Relaxed structures: In7Bi2

In In7Bi2, every In atom was replaced by Mg, Ga or Pb. Each began in the structure of In7Bi2, and the atoms and the lattice relaxed within its symmetry.

In7Bi2 (P-31m), unstable to distortion according to a learned potential, relaxed in PBEsol (GPAW):
{"group": "P-31m", "cell": {"a": 5.879, "c": 8.049}, "sites": [["Bi", "2c", "1/3", "2/3", 0], ["In", "1a", 0, 0, 0], ["In", "6k", 0, 0.3309, 0.3392]]}

Mg7Bi2 (P-31m), relaxed in PBEsol (GPAW):
{"group": "P-31m", "cell": {"a": 5.799, "c": 7.511}, "sites": [["Bi", "2c", "1/3", "2/3", 0], ["Mg", "1a", 0, 0, 0], ["Mg", "6k", 0, 0.3288, 0.338]]}

Ga7Bi2 (P-31m), unstable to distortion according to a learned potential, relaxed in PBEsol (GPAW):
{"group": "P-31m", "cell": {"a": 5.576, "c": 7.193}, "sites": [["Bi", "2c", "1/3", "2/3", 0], ["Ga", "1a", 0, 0, 0], ["Ga", "6k", 0, 0.3226, 0.3506]]}

Pb7Bi2 (P-31m), relaxed in PBEsol (GPAW):
{"group": "P-31m", "cell": {"a": 6.112, "c": 8.366}, "sites": [["Bi", "2c", "1/3", "2/3", 0], ["Pb", "1a", 0, 0, 0], ["Pb", "6k", 0, 0.333, 0.3316]]}

Mg7Bi2 (P-31m), held on the lattice of In7Bi2, relaxed in r2SCAN (our DFT code):
{"group": "P-31m", "cell": {"a": 5.96, "c": 8.171}, "sites": [["Bi", "2c", "1/3", "2/3", 0], ["Mg", "1a", 0, 0, 0], ["Mg", "6k", 0, 0.3301, 0.337]]}

Mg7Bi2 (P-31m), held on the lattice of In7Bi2, relaxed in PBEsol (GPAW):
{"group": "P-31m", "cell": {"a": 5.88, "c": 8.048}, "sites": [["Bi", "2c", "1/3", "2/3", 0], ["Mg", "1a", 0, 0, 0], ["Mg", "6k", 0, 0.3299, 0.337]]}
